Ca2ZnNAs (P21/m)

The starting structure is a calculated one from the Alexandria database (agm005002456).

How was it computed?
Structure relaxed by HSE06 in the program VASP. Relaxed separately: r2SCAN (VASP), the machine-learned potential PET-OMAD-S+D3(BJ) and PBEsol (Quantum ESPRESSO).

Computing times, on virtual CPUs of a shared Intel Xeon server
Method | k-points | One run
HSE06 (VASP) | 2×3×2 | not given
PBEsol (Quantum ESPRESSO) | 4×6×3 | 1.9 min on 8 CPUs
r2SCAN (VASP) | 4×6×3 | not given
PET-OMAD-S+D3(BJ) | n/a | under 1 s on 1 CPU
One run is the wall time to compute the 10-atom cell from scratch, at fixed geometry with those k-points, plus any analysis of its bands, orbitals and charges, which differs between methods. Semilocal runs correct the energies, forces and stresses of HSE06 (VASP) for a coarse k-mesh, and a single run's time leaves them out.

The HSE06 k-mesh is coarse, which can put its gap about 0.1 eV off.

What does the calculation predict?
Property | HSE06 | r2SCAN | PET-OMAD-S+D3(BJ) | PBEsol
Band gap (eV) | 1.53 | 1.04 | n/a | 0.60
Formation energy (eV/atom) | −0.935 | −1.061 | −0.999 | −0.932
Volume per atom (Å³) | 19.80 | 19.66 | 18.25 | 19.09
Bulk modulus (GPa) | n/a | n/a | 68 | n/a
Harmonic-mean electron mass (m_e) | n/a | 0.719 | n/a | 0.683
Harmonic-mean hole mass (m_e) | n/a | 0.25 | n/a | 0.20
Shear modulus (GPa) | n/a | n/a | 45 | n/a

In HSE06 the gap is indirect.

What is known of its stability?
At 0 K, PBEsol in the program VASP finds no imaginary vibration at the zone centre.

Where are the atoms?
The crystal is monoclinic (P21/m). Its primitive cell in POSCAR format:
Ca2ZnNAs
1.0
6.736 0 0.0112
0 3.8459 0
-2.4042 0 7.639
N Ca Zn As
2 4 2 2
Direct
0.8325 0.75 0.8285
0.1675 0.25 0.1715
0.1733 0.75 0.3718
0.8267 0.25 0.6282
0.1887 0.75 0.9657
0.8113 0.25 0.0343
0.5343 0.75 0.7487
0.4657 0.25 0.2513
0.6936 0.75 0.3039
0.3064 0.25 0.6961

Zn has 2 As at 2.42 and 1 N at 1.92 Å.